HfTaCSb (P-6m2)

HfTaCSb was derived from HfZrCSb (P-6m2) by replacing Zr by Ta.

Structure relaxed by r2SCAN in our DFT code. Relaxed separately: PBEsol (our DFT code).

Computing times, on virtual CPUs of a shared AMD EPYC server
Method | k-points | One run
r2SCAN (our DFT code) | 14×14×3 | 72 s on 1 CPU
PBEsol (our DFT code) | 14×14×3 | 43 s on 1 CPU
r2SCAN-L (VASP) | 14×14×3 | not given
r2SCAN+D3(BJ)-ATM+SOC (our DFT code) | 14×14×3 | 78 s on 2 CPUs
HSE06 (our DFT code) | 11×11×3 | 31 s on 8 CPUs
HSE03+SOC (our DFT code) | 11×11×3 | 2.4 min on 16 CPUs
One run is the wall time to compute the 8-atom cell from scratch, at fixed geometry with those k-points, plus any analysis of its bands, orbitals and charges, which differs between methods.

The formation energy's elemental references include diamond-cubic C. The resistivity is only the part that phonons cause in a perfect, ordered crystal, by the Boltzmann equation with harmonic phonons and no thermal expansion. In tests, half of 74 compounds measured 1.1 to 2 times r2SCAN's value, or 1.2 to 2.1 times PBEsol's, in part from their defects. A quarter measured more, carbides often several times as much, and a few about a third less than was computed. Spin-orbit coupling is left out, and can matter with Hf or Ta: in tests with Ta, W, Re, Ir and Pt, leaving it out put the resistivity 4 to 36% low. The mean over directions is the inverse of the mean conductivity, and is near a polycrystal's value.

data_HfTaCSb
_symmetry_space_group_name_H-M 'P-6m2'
_symmetry_Int_Tables_number 187
_cell_length_a 3.411
_cell_length_b 3.411
_cell_length_c 13.112
_cell_angle_alpha 90
_cell_angle_beta 90
_cell_angle_gamma 120
loop_
_atom_site_label
_atom_site_fract_x
_atom_site_fract_y
_atom_site_fract_z
C1 0.3333 0.6667 0.2411
Ta1 0 0 0.1596
Sb1 0.6667 0.3333 0
Sb2 0 0 0.5
Hf1 0.6667 0.3333 0.3304

At 0 K, r2SCAN finds no imaginary vibration in a supercell of 256 atoms.

Method | Formation energy (eV/atom) | Volume per atom (Å³) | Resistivity from phonons at 300 K (mean over directions), in μΩ cm | Bulk modulus (GPa)
r2SCAN | −0.630 | 16.51 | 24.2 | n/a
PBEsol | −0.622 | 16.14 | 22.4 | 174

It has no band gap in r2SCAN, and the states at the Fermi level are mainly Ta d and Hf d. It has none in HSE06 or HSE03+SOC either.